Relaxed structures: LiLaC2O6

One point defect at a time was put into LiLaC2O6: Li-on-La antisite; O interstitial. The perfect cell has 40 atoms. Its lattice was held, and the atoms relaxed.

LiLaC2O6 (C2/c), relaxed in r2SCAN:
{"group": "C2/c", "cell": {"a": 10.175, "b": 7.872, "c": 6.885, "beta": 124.78}, "sites": [["C", "8f", 0.2321, 0.4425, 0.1273], ["La", "4e", 0, 0.1948, 0.25], ["Li", "4e", 0, 0.2476, 0.75], ["O", "8f", 0.1211, 0.0853, 0.6961], ["O", "8f", 0.1237, 0.3309, 0.0591], ["O", "8f", 0.203, 0.4147, 0.5211]]}

LiLaC2O6 (C2/c), relaxed in PBEsol:
{"group": "C2/c", "cell": {"a": 10.11, "b": 7.847, "c": 6.854, "beta": 124.64}, "sites": [["C", "8f", 0.2321, 0.4437, 0.1286], ["La", "4e", 0, 0.1942, 0.25], ["Li", "4e", 0, 0.2484, 0.75], ["O", "8f", 0.12, 0.0838, 0.6938], ["O", "8f", 0.1229, 0.3313, 0.0606], ["O", "8f", 0.203, 0.4127, 0.5213]]}

LiLaC2O6 (C2/c), relaxed in r2SCAN+rVV10:
{"group": "C2/c", "cell": {"a": 10.132, "b": 7.837, "c": 6.833, "beta": 124.57}, "sites": [["C", "8f", 0.2322, 0.4419, 0.1274], ["La", "4e", 0, 0.194, 0.25], ["Li", "4e", 0, 0.2475, 0.75], ["O", "8f", 0.1208, 0.0854, 0.695], ["O", "8f", 0.1242, 0.329, 0.0591], ["O", "8f", 0.2024, 0.4147, 0.5205]]}

A neutral Li-on-La antisite in LiLaC2O6 (C2/c), 40-atom cell, spin-polarized, relaxed in r2SCAN:
{"group": "C2", "cell": {"a": 11.546, "b": 7.872, "c": 10.175, "beta": 101.59}, "sites": [["C", "4c", 0.0586, 0.6872, 0.2892], ["C", "4c", 0.0596, 0.1804, 0.7913], ["C", "4c", 0.1851, 0.0776, 0.4581], ["C", "4c", 0.1867, 0.5683, 0.9564], ["La", "2a", 0, 0.9347, 0], ["La", "4c", 0.2474, 0.3198, 0.2518], ["Li", "2a", 0, 0.3691, 0], ["Li", "2b", 0, 0.3219, 0.5], ["Li", "2b", 0, 0.8649, 0.5], ["Li", "4c", 0.2391, 0.3838, 0.7386], ["O", "4c", 0.028, 0.7233, 0.6563], ["O", "4c", 0.0295, 0.2063, 0.1491], ["O", "4c", 0.0904, 0.289, 0.7153], ["O", "4c", 0.1018, 0.7983, 0.221], ["O", "4c", 0.1048, 0.5411, 0.3035], ["O", "4c", 0.114, 0.0378, 0.8188], ["O", "4c", 0.1341, 0.712, 0.9347], ["O", "4c", 0.1342, 0.2213, 0.4431], ["O", "4c", 0.1531, 0.4563, 0.031], ["O", "4c", 0.1533, 0.962, 0.5328], ["O", "4c", 0.2266, 0.0403, 0.1039], ["O", "4c", 0.2317, 0.5498, 0.6059]]}

A neutral Li-on-La antisite in LiLaC2O6 (C2/c), 40-atom cell, spin-polarized, relaxed in PBEsol:
{"group": "C2", "cell": {"a": 11.514, "b": 7.847, "c": 10.11, "beta": 101.62}, "sites": [["C", "4c", 0.0583, 0.6844, 0.2875], ["C", "4c", 0.0592, 0.1807, 0.7908], ["C", "4c", 0.1841, 0.0773, 0.4579], ["C", "4c", 0.1885, 0.5709, 0.9581], ["La", "2a", 0, 0.9346, 0], ["La", "4c", 0.2478, 0.321, 0.2525], ["Li", "2a", 0, 0.3714, 0], ["Li", "2b", 0, 0.3268, 0.5], ["Li", "2b", 0, 0.8568, 0.5], ["Li", "4c", 0.2418, 0.3812, 0.7409], ["O", "4c", 0.03, 0.2072, 0.149], ["O", "4c", 0.0306, 0.7179, 0.6591], ["O", "4c", 0.0907, 0.2901, 0.7145], ["O", "4c", 0.0986, 0.7978, 0.2166], ["O", "4c", 0.1095, 0.5408, 0.306], ["O", "4c", 0.1135, 0.0369, 0.818], ["O", "4c", 0.1346, 0.2232, 0.4453], ["O", "4c", 0.1364, 0.7159, 0.9368], ["O", "4c", 0.1521, 0.9602, 0.5326], ["O", "4c", 0.154, 0.4579, 0.0327], ["O", "4c", 0.2244, 0.0425, 0.1027], ["O", "4c", 0.2338, 0.5492, 0.6086]]}

A neutral Li-on-La antisite in LiLaC2O6 (C2/c), 40-atom cell, spin-polarized, relaxed in r2SCAN+rVV10:
{"group": "C2", "cell": {"a": 11.503, "b": 7.837, "c": 10.132, "beta": 101.93}, "sites": [["C", "4c", 0.0586, 0.6861, 0.2897], ["C", "4c", 0.0591, 0.1819, 0.7906], ["C", "4c", 0.1852, 0.0781, 0.4592], ["C", "4c", 0.1869, 0.5675, 0.9562], ["La", "2a", 0, 0.9346, 0], ["La", "4c", 0.248, 0.3195, 0.2518], ["Li", "2a", 0, 0.3687, 0], ["Li", "2b", 0, 0.3272, 0.5], ["Li", "2b", 0, 0.8624, 0.5], ["Li", "4c", 0.2395, 0.3829, 0.7375], ["O", "4c", 0.0288, 0.7205, 0.6562], ["O", "4c", 0.0303, 0.2067, 0.1499], ["O", "4c", 0.0893, 0.2917, 0.7144], ["O", "4c", 0.1013, 0.7989, 0.2217], ["O", "4c", 0.1062, 0.5402, 0.3041], ["O", "4c", 0.1147, 0.0394, 0.8184], ["O", "4c", 0.1344, 0.7121, 0.9352], ["O", "4c", 0.1353, 0.2233, 0.4453], ["O", "4c", 0.1521, 0.9614, 0.5326], ["O", "4c", 0.1531, 0.4543, 0.0301], ["O", "4c", 0.2261, 0.0395, 0.1042], ["O", "4c", 0.2314, 0.5497, 0.6046]]}

A neutral O interstitial in LiLaC2O6 (C2/c), 40-atom cell, relaxed in r2SCAN:
41
Lattice="1.1734 -3.9361 5.6524 1.1734 3.9361 5.6524 -10.1754 0 0.0245" pbc="T T T"
O 0.078 0.429 0.618
C -3.295 0.394 0.719
O -2.525 0.602 1.736
C -8.662 0.393 2.442
O -9.05 -0.779 2.604
O -5.044 0.563 2.922
O -7.702 0.974 2.985
O -6.014 -1.434 3.173
C -5.188 -0.544 3.55
O -1.52 -0.706 3.889
La -8.062 -2.488 4.213
Li -2.962 -1.988 4.242
La -3.006 1.481 4.224
Li -7.975 2.044 4.429
O -4.41 -0.739 4.571
C -0.734 -0.452 4.889
C -5.808 3.45 5.008
O 0.16 -1.265 5.265
O -4.977 2.557 5.363
O -0.932 0.655 5.506
O -5.97 -3.34 5.673
O -7.009 -0.728 5.76
O -1.987 3.219 5.752
O -2.946 -2.652 5.975
O -8.061 1.216 6.062
C -7.186 0.36 6.401
O -3.517 0.599 6.765
Li 0.039 -2.05 6.983
La -4.904 -1.594 7.101
Li -4.94 1.863 7.086
La 0.088 2.308 7.05
O -8.158 -2.735 7.249
O -6.393 0.574 7.415
C -2.729 0.398 7.774
O -1.909 1.286 8.162
O -2.847 -0.725 8.379
O 1.099 0.672 8.634
O 0.031 -1.282 8.705
C 0.961 -0.513 9.11
O -5.4 -0.657 9.627
O 1.816 -0.894 9.992

A neutral O interstitial in LiLaC2O6 (C2/c), 40-atom cell, relaxed in PBEsol:
41
Lattice="1.1694 -3.9233 5.637 1.1694 3.9233 5.637 -10.1101 0 0.0181" pbc="T T T"
C -3.281 0.382 0.721
O -2.507 0.587 1.741
C -8.596 0.385 2.428
O -8.987 -0.792 2.585
O -5.008 0.572 2.908
O -7.635 0.971 2.976
O -5.985 -1.43 3.167
C -5.156 -0.536 3.542
O -1.511 -0.691 3.862
La -8.01 -2.486 4.195
Li -2.94 -1.988 4.227
La -2.985 1.468 4.21
Li -7.921 2.041 4.418
O -4.376 -0.726 4.567
C -0.721 -0.441 4.865
C -5.761 3.448 4.981
O 0.176 -1.259 5.237
O -4.929 2.549 5.335
O -0.922 0.666 5.49
O -5.927 -3.317 5.651
O -6.958 -0.741 5.738
O -1.977 3.192 5.735
O -2.936 -2.646 5.963
O -8.024 1.204 6.047
O 1.248 -3.495 6.25
C -7.143 0.347 6.384
O -3.494 0.583 6.732
Li 0.03 -2.03 6.962
La 0.092 2.31 7.027
La -4.87 -1.587 7.08
Li -4.905 1.861 7.062
O -8.095 -2.726 7.22
O -6.349 0.56 7.402
C -2.701 0.385 7.743
O -1.879 1.278 8.128
O -2.819 -0.741 8.35
O 1.092 0.685 8.607
O 0.03 -1.283 8.692
C 0.955 -0.499 9.094
O -5.357 -0.642 9.579
O 1.812 -0.865 9.989

A neutral O interstitial in LiLaC2O6 (C2/c), 40-atom cell, relaxed in r2SCAN+rVV10:
41
Lattice="1.1854 -3.9187 5.6278 1.1854 3.9187 5.6278 -10.1318 0 -0.0063" pbc="T T T"
C -3.28 0.4 0.705
O -2.507 0.604 1.721
C -8.607 0.383 2.414
O -9.001 -0.789 2.553
O -5.009 0.551 2.879
O -7.644 0.946 2.97
O -5.969 -1.45 3.135
C -5.151 -0.552 3.513
O -1.498 -0.701 3.857
La -8.014 -2.476 4.164
Li -2.933 -1.977 4.209
La -2.984 1.468 4.195
Li -7.932 2.043 4.38
O -4.379 -0.739 4.539
C -0.715 -0.447 4.86
C -5.774 3.427 4.962
O 0.178 -1.26 5.238
O -4.954 2.524 5.317
O -0.913 0.659 5.477
O -5.93 -3.332 5.63
O -6.963 -0.727 5.697
O -1.972 3.206 5.716
O -2.909 -2.621 5.936
O -8.012 1.216 6.003
O 1.275 -3.47 6.259
C -7.14 0.358 6.34
O -3.481 0.594 6.714
Li 0.06 -2.032 6.949
Li -4.901 1.848 7.033
La 0.108 2.309 7.011
La -4.868 -1.588 7.052
O -8.083 -2.709 7.21
O -6.35 0.567 7.359
C -2.695 0.399 7.726
O -1.881 1.292 8.114
O -2.81 -0.722 8.333
O 1.116 0.678 8.599
O 0.057 -1.28 8.665
C 0.98 -0.505 9.074
O -5.349 -0.654 9.551
O 1.832 -0.881 9.965
